Relaxed structures: Cs3RbS2

One point defect at a time was put into Cs3RbS2: S vacancy; Cs vacancy (site 3 of 3). The perfect cell has 24 atoms. Its lattice was held, and the atoms relaxed.

A neutral S vacancy in Cs3RbS2 (P-4m2), 24-atom cell, relaxed in r2SCAN:
{"group": "Imm2", "cell": {"a": 11.417, "b": 11.417, "c": 16.142}, "sites": [["Cs", "4c", 0.2384, 0.5, 0.7558], ["Cs", "4c", 0.2474, 0, 0.7485], ["Cs", "4d", 0, 0.2469, 0.5015], ["Cs", "4d", 0, 0.2477, 0.7495], ["Cs", "4d", 0, 0.2565, 0.9966], ["Cs", "4d", 0, 0.2593, 0.2551], ["Rb", "4c", 0.2326, 0.5, 0.4919], ["Rb", "4c", 0.2493, 0, 0.5008], ["S", "2a", 0, 0, 0.6217], ["S", "2b", 0, 0.5, 0.1224], ["S", "2b", 0, 0.5, 0.622], ["S", "8e", 0.2494, 0.25, 0.378]]}

A neutral S vacancy in Cs3RbS2 (P-4m2), 24-atom cell, relaxed in PBEsol:
{"group": "Imm2", "cell": {"a": 11.22, "b": 11.22, "c": 15.864}, "sites": [["Cs", "4c", 0.2385, 0.5, 0.7555], ["Cs", "4c", 0.2472, 0, 0.7485], ["Cs", "4d", 0, 0.247, 0.5015], ["Cs", "4d", 0, 0.2479, 0.7495], ["Cs", "4d", 0, 0.2567, 0.9965], ["Cs", "4d", 0, 0.2597, 0.2554], ["Rb", "4c", 0.2335, 0.5, 0.4923], ["Rb", "4c", 0.2494, 0, 0.5007], ["S", "2a", 0, 0, 0.622], ["S", "2b", 0, 0.5, 0.1228], ["S", "2b", 0, 0.5, 0.6224], ["S", "8e", 0.2495, 0.2499, 0.3776]]}

A neutral S vacancy in Cs3RbS2 (P-4m2), 24-atom cell, relaxed in r2SCAN+D3(BJ):
{"group": "Imm2", "cell": {"a": 11.331, "b": 11.331, "c": 16.02}, "sites": [["Cs", "4c", 0.2395, 0.5, 0.7552], ["Cs", "4c", 0.2475, 0, 0.7486], ["Cs", "4d", 0, 0.2471, 0.5015], ["Cs", "4d", 0, 0.248, 0.7496], ["Cs", "4d", 0, 0.2552, 0.9973], ["Cs", "4d", 0, 0.2581, 0.2545], ["Rb", "4c", 0.2336, 0.5, 0.4924], ["Rb", "4c", 0.2496, 0, 0.5007], ["S", "2a", 0, 0, 0.6216], ["S", "2b", 0, 0.5, 0.1224], ["S", "2b", 0, 0.5, 0.6221], ["S", "8e", 0.2494, 0.2499, 0.3781]]}

A neutral Cs vacancy (site 3 of 3) in Cs3RbS2 (P-4m2), 24-atom cell, spin-polarized, relaxed in r2SCAN:
{"group": "I-4m2", "cell": {"a": 11.417, "c": 16.142}, "sites": [["Cs", "2a", 0, 0, 0], ["Cs", "2b", 0, 0, 0.5], ["Cs", "2c", 0, 0.5, 0.25], ["Cs", "4e", 0, 0, 0.252], ["Cs", "4f", 0, 0.5, 0.5175], ["Cs", "8g", 0.249, 0.249, 0], ["Rb", "8h", 0.2359, 0.2641, 0.75], ["S", "8i", 0, 0.2406, 0.8741], ["S", "8i", 0, 0.2498, 0.3743]]}

A neutral Cs vacancy (site 3 of 3) in Cs3RbS2 (P-4m2), 24-atom cell, spin-polarized, relaxed in PBEsol:
{"group": "I-4m2", "cell": {"a": 11.22, "c": 15.864}, "sites": [["Cs", "2a", 0, 0, 0], ["Cs", "2b", 0, 0, 0.5], ["Cs", "2c", 0, 0.5, 0.25], ["Cs", "4e", 0, 0, 0.2512], ["Cs", "4f", 0, 0.5, 0.517], ["Cs", "8g", 0.2489, 0.2489, 0], ["Rb", "8h", 0.2347, 0.2653, 0.75], ["S", "8i", 0, 0.2409, 0.8749], ["S", "8i", 0, 0.2494, 0.3744]]}

A neutral Cs vacancy (site 3 of 3) in Cs3RbS2 (P-4m2), 24-atom cell, spin-polarized, relaxed in r2SCAN+D3(BJ):
{"group": "I-4m2", "cell": {"a": 11.331, "c": 16.02}, "sites": [["Cs", "2a", 0, 0, 0], ["Cs", "2b", 0, 0, 0.5], ["Cs", "2c", 0, 0.5, 0.25], ["Cs", "4e", 0, 0, 0.2524], ["Cs", "4f", 0, 0.5, 0.5175], ["Cs", "8g", 0.249, 0.249, 0], ["Rb", "8h", 0.2369, 0.2631, 0.75], ["S", "8i", 0, 0.2409, 0.8736], ["S", "8i", 0, 0.2503, 0.3742]]}
